In3GaTeSe2S (Pm)

In3GaTeSe2S was modelled from In4TeSe2S (Pm; itself made from InSe by substitution) by replacing 25% of the In by Ga in an ordered pattern.

The geometry is from r2SCAN+D3(BJ) (VASP, 450 eV cutoff) under symmetry constraints. Single-point runs followed with the hybrid HSE06+D3(BJ) (VASP). Values from rev-vdW-DF2 (VASP) follow a separate relaxation.

Computing times, on virtual CPUs of a shared Intel Xeon server
Method | k-points | One run
r2SCAN+D3(BJ) (VASP) | 4×7×3 | not given
rev-vdW-DF2 (VASP) | 4×7×3 | not given
r2SCAN (GPAW) | 4×7×3 | 6.3 min on 2 CPUs
HSE06+D3(BJ) (VASP) | 3×4×2 | not given
One run is the wall time to compute the 8-atom cell from scratch, at fixed geometry with those k-points, plus any analysis of its bands, orbitals and charges, which differs between methods. Semilocal runs correct the energies, forces and stresses of HSE06+D3(BJ) (VASP) for a coarse k-mesh, and a single run's time leaves them out.

Spin-orbit coupling is left out of the properties listed below, though the crystal holds Te. The formation energy's elemental references include the S8 molecule. The HSE06+D3(BJ) k-mesh is coarse, which can put its gap about 0.05 eV off.

data_In3GaTeSe2S
_symmetry_space_group_name_H-M 'Pm'
_symmetry_Int_Tables_number 6
_cell_length_a 6.898
_cell_length_b 4.002
_cell_length_c 8.751
_cell_angle_alpha 90
_cell_angle_beta 105.07
_cell_angle_gamma 90
loop_
_atom_site_label
_atom_site_fract_x
_atom_site_fract_y
_atom_site_fract_z
S1 0.8325 0 0.4583
Se1 0.6252 0 0.8508
Se2 0.1175 0.5 0.8679
Ga1 0.0928 0 0.3333
In1 0.0037 0 0.0225
In2 0.6242 0.5 0.3278
In3 0.5061 0.5 0.9998
Te1 0.3133 0.5 0.4857

Property | r2SCAN+D3(BJ) | HSE06+D3(BJ) | rev-vdW-DF2
Band gap (eV) | 0.99 | 1.35 | 0.34
Formation energy (eV/atom) | −0.620 | n/a | −0.470
Volume per atom (Å³) | 29.16 | n/a | 29.43
Bulk modulus (GPa) | 28 | n/a | 25

In r2SCAN+D3(BJ) the gap is direct. The machine-learned potential PET-OMAD-S+D3(BJ) disagrees on the volume per atom, giving 26.94 Å³.

At 0 K, rev-vdW-DF2 finds no imaginary vibration at the zone centre.